Relaxed structures: Ca4AuSnN2

Films of Ca4AuSnN2 with (110) faces were cut to different thicknesses. Each has the bulk's composition, and bare surfaces. Indices refer to the conventional cell of the ordered crystal (Amm2). The in-plane lattice was held at the bulk's, and all atoms relaxed.

Ca4AuSnN2 (Amm2), relaxed in r2SCAN+D3(BJ) (our DFT code):
{"group": "Amm2", "cell": {"a": 4.908, "b": 3.519, "c": 19.0}, "sites": [["Au", "2a", 0, 0, 0.8124], ["Ca", "2a", 0, 0, 0.1691], ["Ca", "2a", 0, 0, 0], ["Ca", "2b", 0.5, 0, 0.3959], ["Ca", "2b", 0.5, 0, 0.5662], ["N", "2a", 0, 0, 0.5852], ["N", "2b", 0.5, 0, 0.9791], ["Sn", "2b", 0.5, 0, 0.7499]]}

Ca4AuSnN2 (Amm2), relaxed in LDA (SIESTA):
{"group": "Amm2", "cell": {"a": 4.85, "b": 3.438, "c": 18.728}, "sites": [["Au", "2a", 0, 0, 0.1837], ["Ca", "2a", 0, 0, 0.0017], ["Ca", "2a", 0, 0, 0.8308], ["Ca", "2b", 0.5, 0, 0.4334], ["Ca", "2b", 0.5, 0, 0.6049], ["N", "2a", 0, 0, 0.4147], ["N", "2b", 0.5, 0, 0.0209], ["Sn", "2b", 0.5, 0, 0.2522]]}

The (110) surface of Ca4AuSnN2 (Amm2), 4.3 Å film, relaxed in r2SCAN (our DFT code):
24
Lattice="19.1834 0 0 0 6.0762 0 0 0 15.8447" pbc="T T F"
Ca 9.44 0.893 6.529
Ca 13.082 1.256 6.505
Ca 7.376 4.116 6.515
Sn 13.905 4.364 6.493
Ca 10.893 3.945 6.593
Au 6.584 1.07 6.692
N 1.771 1.434 7.914
Ca 4.05 2.056 7.922
N 10.956 2.056 7.922
Au 15.607 2.056 7.922
Ca 18.69 2.056 7.922
N 1.771 2.677 7.931
N 18.69 4.468 7.924
Ca 1.741 5.094 7.922
Sn 4.83 5.094 7.922
N 9.233 5.094 7.922
Ca 16.441 5.094 7.922
N 18.69 5.719 7.921
Au 6.584 3.041 9.153
Ca 10.893 0.166 9.252
Ca 13.082 2.856 9.34
Ca 9.44 3.218 9.315
Ca 7.376 6.071 9.33
Sn 13.905 5.823 9.352

The (110) surface of Ca4AuSnN2 (Amm2), 4.3 Å film, relaxed in PBEsol (our DFT code):
24
Lattice="19.039 0 0 0 6.0124 0 0 0 15.8447" pbc="T T F"
Ca 9.362 0.898 6.543
Ca 12.935 1.207 6.511
Ca 7.343 4.086 6.505
Sn 13.847 4.261 6.524
Ca 10.825 3.914 6.591
Au 6.531 1.061 6.757
N 1.748 1.41 7.915
Ca 4.005 2.034 7.922
N 10.889 2.034 7.922
Au 15.398 2.034 7.922
Ca 18.543 2.034 7.922
N 1.748 2.658 7.93
N 18.558 4.412 7.921
Ca 1.727 5.04 7.922
Sn 4.803 5.04 7.922
N 9.183 5.04 7.922
Ca 16.34 5.04 7.922
N 18.558 5.668 7.924
Au 6.531 3.007 9.088
Ca 10.825 0.154 9.254
Ca 12.935 2.861 9.334
Ca 9.362 3.17 9.301
Sn 13.847 5.819 9.32
Ca 7.343 5.994 9.34

The (110) surface of Ca4AuSnN2 (Amm2), 4.3 Å film, relaxed in r2SCAN+D3(BJ) (our DFT code):
24
Lattice="19.0002 0 0 0 6.039 0 0 0 15.8447" pbc="T T F"
Ca 9.359 0.885 6.52
Ca 12.95 1.248 6.501
Ca 7.305 4.082 6.508
Sn 13.778 4.337 6.478
Ca 10.781 3.922 6.584
Au 6.52 1.058 6.67
N 1.759 1.422 7.912
Ca 4.028 2.043 7.922
N 10.861 2.043 7.922
Au 15.442 2.043 7.922
Ca 18.502 2.043 7.922
N 1.759 2.664 7.932
N 18.509 4.436 7.923
Ca 1.73 5.062 7.922
Sn 4.788 5.062 7.922
N 9.141 5.062 7.922
Ca 16.279 5.062 7.922
N 18.509 5.689 7.922
Au 6.52 3.028 9.175
Ca 7.305 0.004 9.337
Ca 10.781 0.164 9.261
Ca 12.95 2.838 9.344
Ca 9.359 3.201 9.325
Sn 13.778 5.788 9.367

The (110) surface of Ca4AuSnN2 (Amm2), 4.3 Å film, relaxed in LDA (SIESTA):
24
Lattice="18.728 0 0 0 5.9452 0 0 0 15.8447" pbc="T T F"
Ca 9.231 0.887 6.538
Ca 7.24 4.025 6.532
Sn 13.621 4.196 6.486
Ca 12.693 1.173 6.564
Ca 10.631 3.871 6.579
Au 6.451 1.069 6.739
N 1.727 1.371 7.913
Ca 3.937 2.011 7.922
N 10.728 2.011 7.922
Au 15.153 2.011 7.922
Ca 18.245 2.011 7.922
N 1.727 2.651 7.932
N 18.234 4.342 7.92
Ca 1.685 4.984 7.922
Sn 4.73 4.984 7.922
N 9.031 4.984 7.922
Ca 16.051 4.984 7.922
N 18.234 5.626 7.924
Au 6.451 2.953 9.105
Ca 10.631 0.152 9.266
Ca 12.693 2.85 9.28
Ca 9.231 3.136 9.307
Ca 7.24 5.942 9.313
Sn 13.621 5.772 9.358

The (110) surface of Ca4AuSnN2 (Amm2), 5.7 Å film, relaxed in r2SCAN (our DFT code):
32
Lattice="19.1834 0 0 0 6.0762 0 0 0 17.2671" pbc="T T F"
Ca 13.571 0.948 5.498
Sn 14.234 4.019 5.78
Ca 11.046 3.144 6.42
Ca 1.507 5.544 6.721
Ca 6.882 3.679 6.965
N 9.003 3.778 7.044
N 11.985 1.054 7.125
Au 15.843 2.08 7.33
Ca 16.837 5.088 7.255
Au 5.746 0.831 7.48
N 18.972 4.516 7.549
Ca 9.879 5.896 7.599
Ca 18.972 2.228 8.106
Sn 13.083 5.496 8.148
N 1.9 0.953 8.449
Ca 3.486 2.681 8.565
Ca 13.077 2.458 8.702
N 11.491 4.186 8.818
Sn 3.492 5.719 9.119
Ca 9.38 2.911 9.161
N 9.38 0.623 9.718
Ca 0.288 5.319 9.668
Au 15.338 4.308 9.787
Au 6.251 3.059 9.938
Ca 7.246 0.051 10.012
N 2.393 4.085 10.142
N 18.595 1.361 10.224
Ca 16.473 1.46 10.302
Ca 11.099 5.671 10.546
Ca 1.454 1.994 10.847
Sn 4.642 1.12 11.488
Ca 3.98 4.191 11.769

The (110) surface of Ca4AuSnN2 (Amm2), 5.7 Å film, relaxed in PBEsol (our DFT code):
32
Lattice="19.039 0 0 0 6.0124 0 0 0 17.2671" pbc="T T F"
Ca 13.44 0.91 5.594
Sn 14.104 3.942 5.831
Ca 10.962 3.103 6.518
Ca 1.525 5.549 6.636
Ca 6.83 3.731 7.016
N 8.937 3.736 7.138
Ca 16.753 5.108 7.108
N 11.882 1.027 7.214
Au 15.661 2.106 7.37
N 18.854 4.506 7.433
Au 5.796 0.911 7.711
Ca 9.807 5.824 7.711
Ca 18.8 2.239 8.034
Sn 13.011 5.389 8.217
N 1.872 0.982 8.377
Ca 3.409 2.714 8.442
Ca 12.928 2.37 8.826
N 11.392 4.103 8.89
Sn 3.492 5.708 9.05
Ca 9.281 2.846 9.233
Au 15.316 4.174 9.556
Ca 0.287 5.273 9.556
N 9.335 0.579 9.835
Au 6.141 2.978 9.897
N 18.457 1.349 10.129
N 2.363 4.058 10.053
Ca 7.233 5.99 10.159
Ca 16.35 1.354 10.251
Ca 11.045 5.548 10.631
Ca 1.443 1.982 10.749
Sn 4.585 1.143 11.436
Ca 3.921 4.175 11.673

The (110) surface of Ca4AuSnN2 (Amm2), 5.7 Å film, relaxed in r2SCAN+D3(BJ) (our DFT code):
32
Lattice="19.0002 0 0 0 6.039 0 0 0 17.2671" pbc="T T F"
Ca 13.43 0.943 5.423
Sn 14.117 3.993 5.714
Ca 10.924 3.139 6.377
Ca 1.54 5.506 6.758
Ca 6.771 3.657 6.985
N 8.89 3.759 7.029
N 11.864 1.049 7.064
Ca 16.683 5.044 7.24
Au 15.707 2.048 7.285
Au 5.668 0.794 7.487
N 18.812 4.479 7.561
Ca 9.763 5.879 7.575
Ca 18.796 2.197 8.12
Sn 12.974 5.466 8.078
N 1.891 0.941 8.5
Ca 12.965 2.442 8.643
Ca 3.465 2.666 8.624
N 11.392 4.166 8.767
Ca 9.296 2.911 9.147
Sn 3.474 5.681 9.19
N 9.312 0.629 9.706
Ca 0.263 5.267 9.692
Au 15.168 4.313 9.78
Ca 7.182 0.063 10.027
Au 6.207 3.059 9.982
N 18.39 1.348 10.238
N 2.364 4.058 10.203
Ca 16.271 1.45 10.282
Ca 11.04 5.64 10.509
Ca 1.424 1.968 10.89
Sn 4.617 1.114 11.553
Ca 3.93 4.165 11.844

The (110) surface of Ca4AuSnN2 (Amm2), 5.7 Å film, relaxed in LDA (SIESTA):
32
Lattice="18.728 0 0 0 5.9452 0 0 0 17.2671" pbc="T T F"
Ca 13.171 0.939 5.599
Sn 13.863 3.938 5.806
Ca 10.781 3.163 6.565
Ca 1.538 5.437 6.67
Ca 16.495 5.043 7.047
Ca 6.662 3.819 7.096
N 11.667 1.085 7.215
N 8.753 3.776 7.165
Au 15.395 2.053 7.349
N 18.556 4.399 7.415
Ca 9.621 5.844 7.73
Au 5.829 0.968 7.773
Ca 18.469 2.154 8.027
Sn 12.877 5.37 8.236
N 1.831 0.935 8.383
Ca 3.333 2.658 8.438
Ca 12.697 2.371 8.829
N 11.195 4.093 8.884
Sn 3.513 5.603 9.031
Ca 9.105 2.875 9.24
Au 15.193 4.06 9.494
Ca 0.257 5.129 9.538
N 9.192 0.629 9.852
Au 6.031 2.975 9.918
N 18.117 1.252 10.102
N 2.303 3.943 10.052
Ca 16.026 1.209 10.171
Ca 7.131 5.93 10.22
Ca 10.902 5.536 10.597
Ca 1.417 1.865 10.702
Sn 4.499 1.09 11.461
Ca 3.807 4.089 11.668

The (110) surface of Ca4AuSnN2 (Amm2), 7.1 Å film, relaxed in r2SCAN (our DFT code):
40
Lattice="19.1834 0 0 0 6.0762 0 0 0 18.6894" pbc="T T F"
Sn 4.169 5.902 6.339
Ca 10.784 3.951 6.516
Ca 9.377 0.95 6.573
Ca 13.248 1.586 6.641
Sn 13.875 4.713 6.604
Ca 7.167 4.312 6.687
Au 16.169 3.469 6.956
Au 6.298 1.399 7.126
N 2.634 0.031 7.647
N 18.066 3.062 7.624
Ca 0.708 1.575 7.754
N 11.055 2.051 7.782
Ca 0.671 4.593 7.815
N 9.146 5.07 7.78
Ca 3.534 1.532 9.249
Ca 17.11 1.592 9.173
Ca 7.603 0.045 9.345
Ca 10.965 0.045 9.345
Sn 14.28 0.045 9.345
N 18.872 0.045 9.345
N 1.827 3.083 9.345
Au 6.234 3.083 9.345
Ca 9.436 3.083 9.345
Ca 12.78 3.083 9.345
Ca 3.534 4.635 9.441
Ca 17.11 4.575 9.516
N 9.146 1.097 10.909
Ca 0.671 1.573 10.874
N 11.055 4.115 10.907
Ca 0.708 4.591 10.935
N 2.634 0.059 11.042
N 18.066 3.105 11.066
Au 6.298 4.767 11.564
Au 16.169 2.698 11.733
Ca 7.167 1.855 12.002
Ca 13.248 4.58 12.048
Sn 13.875 1.454 12.085
Ca 9.377 5.217 12.117
Ca 10.784 2.216 12.173
Sn 4.169 0.265 12.35

The (110) surface of Ca4AuSnN2 (Amm2), 7.1 Å film, relaxed in PBEsol (our DFT code):
40
Lattice="19.039 0 0 0 6.0124 0 0 0 18.6894" pbc="T T F"
Sn 4.154 5.809 6.363
Ca 10.707 3.93 6.529
Ca 9.296 0.957 6.595
Ca 13.116 1.575 6.648
Sn 13.77 4.67 6.636
Ca 7.123 4.266 6.71
Au 16.038 3.418 6.983
Au 6.237 1.39 7.149
N 17.925 3.027 7.631
N 2.605 0.027 7.66
Ca 0.705 1.556 7.76
N 10.982 2.037 7.785
Ca 0.671 4.544 7.827
N 9.085 5.023 7.789
Ca 3.516 1.517 9.234
Ca 16.977 1.571 9.175
Ca 7.544 0.045 9.345
Ca 10.889 0.045 9.345
Sn 14.164 0.045 9.345
N 18.732 0.045 9.345
N 1.808 3.051 9.345
Au 6.211 3.051 9.345
Ca 9.367 3.051 9.345
Ca 12.706 3.051 9.345
Ca 16.977 4.531 9.515
Ca 3.516 4.585 9.456
N 9.085 1.079 10.901
Ca 0.671 1.558 10.863
N 10.982 4.065 10.905
Ca 0.705 4.546 10.929
N 2.605 0.063 11.029
N 17.925 3.075 11.058
Au 6.237 4.712 11.54
Au 16.038 2.684 11.706
Ca 7.123 1.836 11.98
Ca 13.116 4.527 12.041
Sn 13.77 1.432 12.054
Ca 9.296 5.145 12.095
Ca 10.707 2.172 12.161
Sn 4.154 0.293 12.327

The (110) surface of Ca4AuSnN2 (Amm2), 7.1 Å film, relaxed in r2SCAN+D3(BJ) (our DFT code):
40
Lattice="19.0002 0 0 0 6.039 0 0 0 18.6894" pbc="T T F"
Sn 4.137 5.842 6.338
Ca 10.674 3.933 6.513
Ca 9.292 0.951 6.572
Ca 13.147 1.605 6.641
Sn 13.734 4.715 6.596
Ca 7.091 4.293 6.678
Au 15.991 3.433 6.954
Au 6.241 1.4 7.118
N 2.609 0.026 7.646
N 17.883 3.036 7.62
Ca 0.702 1.56 7.749
N 10.959 2.049 7.785
Ca 0.67 4.561 7.816
N 9.056 5.046 7.786
Ca 3.517 1.52 9.242
Ca 16.935 1.582 9.181
Ca 7.516 0.045 9.345
Ca 10.861 0.045 9.345
Sn 14.136 0.045 9.345
N 18.689 0.045 9.345
N 1.815 3.064 9.345
Au 6.183 3.064 9.345
Ca 9.343 3.064 9.345
Ca 12.67 3.064 9.345
Ca 3.517 4.609 9.448
Ca 16.935 4.547 9.508
N 9.056 1.083 10.903
Ca 0.67 1.568 10.874
N 10.959 4.08 10.904
Ca 0.702 4.569 10.94
N 2.609 0.064 11.043
N 17.883 3.092 11.069
Au 6.241 4.729 11.571
Au 15.991 2.696 11.735
Ca 7.091 1.836 12.011
Ca 13.147 4.524 12.048
Sn 13.734 1.414 12.093
Ca 9.292 5.178 12.117
Ca 10.674 2.195 12.177
Sn 4.137 0.287 12.352

The (110) surface of Ca4AuSnN2 (Amm2), 7.1 Å film, relaxed in LDA (SIESTA):
40
Lattice="18.728 0 0 0 5.9452 0 0 0 18.6894" pbc="T T F"
Sn 4.146 5.594 6.43
Ca 9.154 0.945 6.628
Ca 10.509 3.873 6.552
Sn 13.481 4.649 6.606
Ca 12.934 1.588 6.698
Ca 7.012 4.193 6.746
Au 15.713 3.327 6.999
Au 6.187 1.367 7.143
N 17.6 2.978 7.659
N 2.562 5.939 7.683
Ca 0.675 1.511 7.761
N 10.817 2.018 7.811
Ca 0.676 4.465 7.842
N 8.939 4.97 7.818
Ca 3.476 1.505 9.167
Ca 16.694 1.553 9.225
Ca 7.396 0.044 9.345
Ca 10.717 0.044 9.345
Sn 13.927 0.044 9.345
N 18.438 0.044 9.345
N 1.77 3.017 9.345
Au 6.113 3.017 9.345
Ca 9.204 3.017 9.345
Ca 12.518 3.017 9.345
Ca 3.476 4.529 9.522
Ca 16.694 4.481 9.465
Ca 0.676 1.569 10.847
N 8.939 1.064 10.871
N 10.817 4.016 10.879
Ca 0.675 4.523 10.929
N 2.562 0.095 11.006
N 17.6 3.056 11.031
Au 6.187 4.667 11.547
Au 15.713 2.707 11.691
Ca 7.012 1.841 11.943
Ca 12.934 4.445 11.991
Sn 13.481 1.385 12.084
Ca 10.509 2.161 12.138
Ca 9.154 5.089 12.062
Sn 4.146 0.44 12.259
